Fe3CoPtNi3 (Fmmm)

The starting structure is that of Fe3Pt2Ni3 (Pmmm), with 1/2 of the Pt replaced by Co in one ordered arrangement.

Method
The geometry is from PBEsol (our DFT code, 420 eV cutoff) under symmetry constraints. Single-point runs followed with r2SCAN (VASP). Values from the machine-learned potential MACE-MPA-0 follow a separate relaxation.

Computing times, on virtual CPUs of a shared AMD EPYC server
Method | k-points | One run
PBEsol (our DFT code) | 7×7×7 | 2.2 min on 2 CPUs
r2SCAN (VASP) | 7×7×7 | not given
MS1 (VASP) | 7×7×7 | not given
HSE06 (our DFT code) | 7×7×7 | 3.1 min on 16 CPUs
MACE-MPA-0 | n/a | under 1 s on 1 CPU
PBEsol+DMFT (w2dynamics) | 8×8×8 | not given
One run is the wall time to compute the 16-atom cell from scratch, at fixed geometry with those k-points, plus any analysis of its bands, orbitals and charges, which differs between methods. DMFT's k-points and times are for primitive cells, which can have fewer atoms, and one run covers its bands and all the iterations of its loop.

The density of states is a broadened average over interpolated bands, and can be 20% or more from the value at the Fermi level itself. The spins were started parallel, and another order may lie lower. The k-mesh alone can make changes of about 3% in the density of states, so its trend here is hardly resolved.

Structure
The crystal is orthorhombic (Fmmm). Its primitive cell in fractional coordinates:
a, b, c = 8.018, 8.009, 5.039 Å; α, β, γ = 71.77°, 71.58°, 36.65°
Fe 0.3744 0.3744 0.1256
Fe 0.6256 0.6256 0.8744
Fe 0.7625 0.2375 0.2375
Fe 0.8744 0.8744 0.6256
Fe 0.1256 0.1256 0.3744
Fe 0.2375 0.7625 0.7625
Co 0.8727 0.8727 0.1273
Co 0.1273 0.1273 0.8727
Ni 0.5 0 0.5
Ni 0.7539 0.2461 0.7539
Ni 0.5 0 0
Ni 0 0.5 0
Ni 0.2461 0.7539 0.2461
Ni 0 0.5 0.5
Pt 0.3755 0.3755 0.6245
Pt 0.6245 0.6245 0.3755

Stability
At 0 K, PBEsol finds no imaginary vibration at the zone centre.

Properties
Property | PBEsol | MACE-MPA-0 | r2SCAN
Formation energy (eV/atom) | −0.070 | −0.083 | n/a
Bulk modulus (GPa) | 225 | 196 | n/a
Density of states within 0.4 eV of E_F (states/eV per atom) | 0.92 | n/a | 0.67
Shear modulus (GPa) | 101 | 85 | n/a

The force field EAM disagrees on the shear modulus, giving 51 GPa. The hybrid HSE12s in our DFT code has no result, as its relaxation didn't settle in 14 steps.